Relaxed structures: InAl4P3As2

In InAl4P3As2, one Al atom in 12 (site 3 of 4) was replaced by Zn or Ge. All runs used one cell of 30 atoms, in which the atoms and the lattice relaxed.

InAl4P3As2 (Imm2), relaxed in r2SCAN (VASP):
{"group": "Imm2", "cell": {"a": 3.976, "b": 3.987, "c": 28.226}, "sites": [["Al", "2a", 0, 0, 0.2072], ["Al", "2a", 0, 0, 0.3957], ["Al", "2a", 0, 0, 0.8015], ["Al", "2a", 0, 0, 0.9968], ["As", "2b", 0, 0.5, 0.1575], ["As", "2b", 0, 0.5, 0.9463], ["In", "2a", 0, 0, 0.5986], ["P", "2b", 0, 0.5, 0.3486], ["P", "2b", 0, 0.5, 0.5432], ["P", "2b", 0, 0.5, 0.7544]]}

Zn substituting for Al (site 3 of 4) in InAl4P3As2 (Imm2), 1 in 12, relaxed in r2SCAN (VASP):
30
Lattice="3.9936 3.9594 0 3.9927 -7.9179 0 -1.9968 -1.9797 -14.1315" pbc="T T T"
P 1.996 -7.918 -12.911
P 1.995 -3.958 -12.913
P 1.998 -0.001 -12.913
In 0 -3.959 -11.357
In 3.992 -3.953 -11.356
In 0.001 -0.006 -11.356
As 3.993 -5.938 -9.671
As 0 -1.986 -9.658
As 3.994 -1.973 -9.658
Al 2.002 -5.922 -8.239
Al 1.997 -1.979 -8.225
Al 1.991 1.963 -8.239
P 2.009 -3.957 -6.924
P 5.99 -3.959 -6.929
P 1.984 -0.001 -6.924
Al 3.986 -3.951 -5.604
Al 0.007 -0.007 -5.604
Zn 3.993 0 -5.604
P 3.993 -5.938 -4.275
P 3.991 -1.99 -4.28
P 3.995 1.99 -4.28
Al 1.997 -1.979 -2.991
Al 5.973 -1.984 -2.978
Al 2.014 1.984 -2.978
As 1.992 -3.96 -1.528
As 5.99 -3.959 -1.517
As 2.001 0.001 -1.528
Al 3.989 -3.959 -0.112
Al 0.004 0 -0.112
Al 3.993 0 -0.112

Zn substituting for Al (site 3 of 4) in InAl4P3As2 (Imm2), 1 in 12, relaxed in PBEsol (VASP):
30
Lattice="3.9898 3.9576 0 3.991 -7.9164 0 -1.9949 -1.9788 -14.0994" pbc="T T T"
P 1.996 -7.916 -12.873
P 1.994 -3.957 -12.874
P 1.996 -0.001 -12.874
In 0 -3.958 -11.329
In 3.99 -3.952 -11.328
In 0.001 -0.006 -11.328
As 3.991 -5.937 -9.655
As 0.001 -1.984 -9.641
As 3.99 -1.974 -9.641
Al 2.001 -5.918 -8.22
Al 1.995 -1.979 -8.204
Al 1.989 1.96 -8.22
P 1.995 -3.956 -6.899
P 5.986 -3.959 -6.914
P 1.995 -0.002 -6.899
Al 3.982 -3.95 -5.594
Al 0.009 -0.009 -5.594
Zn 3.99 0 -5.594
P 3.991 -5.937 -4.269
P 3.988 -1.978 -4.282
P 3.992 1.977 -4.282
Al 1.995 -1.979 -2.991
Al 5.967 -1.984 -2.977
Al 2.014 1.984 -2.977
As 1.992 -3.958 -1.526
As 5.986 -3.959 -1.514
As 1.999 0 -1.526
Al 3.986 -3.958 -0.105
Al 0.005 0 -0.105
Al 3.99 0 -0.105

Ge substituting for Al (site 3 of 4) in InAl4P3As2 (Imm2), 1 in 12, relaxed in r2SCAN (VASP):
30
Lattice="4.0022 3.9874 0 4.0017 -7.9743 0 -2.0011 -1.9937 -14.0643" pbc="T T T"
P 2.002 -3.986 -12.851
P 2 -0.001 -12.851
P 2.001 -7.974 -12.847
In 0 -3.987 -11.296
In 4 -3.987 -11.292
In 0.002 0 -11.292
As 4.002 -5.981 -9.629
As 0.001 -1.995 -9.63
As 4.001 -1.992 -9.63
Al 1.998 -5.993 -8.237
Al 6.005 -5.968 -8.237
Al 2.001 -1.994 -8.239
P 2.038 -3.989 -6.92
P 6.003 -3.987 -6.904
P 1.964 0.002 -6.92
Al 3.989 -7.965 -5.583
Al 4.014 -3.996 -5.583
Ge 4.002 0 -5.586
P 4.002 -5.981 -4.26
P 4.004 -2.026 -4.242
P 4 2.026 -4.242
Al 5.989 -5.983 -2.933
Al 2.001 -1.994 -2.93
Al 6.017 -1.991 -2.933
As 2.002 -3.987 -1.512
As 6.003 -3.987 -1.514
As 2 0 -1.512
Al 4.003 -3.987 -0.089
Al -0.001 0 -0.089
Al 4.002 0 -0.091

Ge substituting for Al (site 3 of 4) in InAl4P3As2 (Imm2), 1 in 12, relaxed in PBEsol (VASP):
30
Lattice="4.0014 3.9865 0 3.9979 -7.9694 0 -2.0007 -1.9932 -14.0377" pbc="T T T"
P 1.998 -7.97 -12.814
P 2.001 -3.985 -12.818
P 1.998 0 -12.818
In -0.001 -3.985 -11.277
In 3.998 -3.985 -11.271
In 0.002 0.001 -11.271
As 3.998 -5.977 -9.613
As 0.002 -1.993 -9.619
As 3.997 -1.991 -9.619
Al 1.993 -5.991 -8.22
Al 6.004 -5.963 -8.22
Al 2 -1.992 -8.222
P 2.024 -3.987 -6.902
P 5.999 -3.983 -6.89
P 1.975 0.003 -6.902
Al 3.988 -7.962 -5.574
Al 4.009 -3.991 -5.574
Ge 4 0.001 -5.576
P 3.998 -5.977 -4.256
P 4.002 -2.014 -4.241
P 3.998 2.017 -4.241
Al 5.984 -5.981 -2.933
Al 2 -1.992 -2.929
Al 6.015 -1.986 -2.933
As 2.002 -3.983 -1.507
As 5.999 -3.983 -1.513
As 1.997 -0.001 -1.507
Al 3.996 -7.969 -0.082
Al 4.001 -3.984 -0.082
Al 4 0.001 -0.084
